Crystal record: MgHg2PAs (P3m1)

MgHg2PAs was derived from MgCd2PAs (P3m1; itself made from CaCd2P2 by substitution) by replacing Cd by Hg.

How was it computed?
Structure relaxed by PBEsol in the program VASP. Relaxed separately: the machine-learned potential PET-MAD-S 1.6, TPSS (VASP) and LDA (GPAW).

Computing times, on virtual CPUs of a shared server
Method | k-points | One run
PBEsol (VASP) | 10×10×5 | not given
LDA (GPAW) | 10×10×5 | 1.8 min on 2 CPUs
TPSS (VASP) | 10×10×5 | not given
PET-MAD-S 1.6 | n/a | under 1 s on 1 CPU
One run is the wall time to compute the 5-atom cell from scratch, at fixed geometry with those k-points, plus any analysis of its bands, orbitals and charges, which differs between methods.

A machine-learned potential finds that this structure, once disturbed, distorts and gains at least 91 meV per atom. The density of states is a broadened average over interpolated bands, and can be 20% or more from the value at the Fermi level itself. The formation energy's elemental references include orthorhombic P.

Where are the atoms?
The crystal is trigonal (P3m1). Its primitive cell in extended XYZ format, in Å:
5
Lattice="2.1084 3.6518 0 2.1084 -3.6518 0 0 0 -6.9503" pbc="T T T"
Mg 2.108 -1.217 -6.873
P 0 0 -5.49
As 2.108 1.217 -1.423
Hg 2.108 1.217 -4.461
Hg 0 0 -2.603

What does the calculation predict?
Formation energy (eV/atom): PBEsol gives −0.017, PET-MAD-S 1.6 gives 0.018, TPSS gives −0.005, LDA gives −0.048
Volume per atom (Å³): PBEsol gives 21.41, PET-MAD-S 1.6 gives 22.01, TPSS gives 22.08, LDA gives 20.76
Bulk modulus (GPa): PBEsol gives 61
Density of states at E_F (states/eV per atom): PBEsol gives 0.25, TPSS gives 0.24, LDA gives 0.25
Shear modulus (GPa): PBEsol gives 15
Highest phonon at Γ (cm⁻¹): PBEsol gives 179, PET-MAD-S 1.6 gives 173

It has no band gap in PBEsol.

What is known of its stability?
At 0 K, PBEsol finds no imaginary vibration at the zone centre, though PET-MAD-S 1.6 finds almost no stiffness against one strain.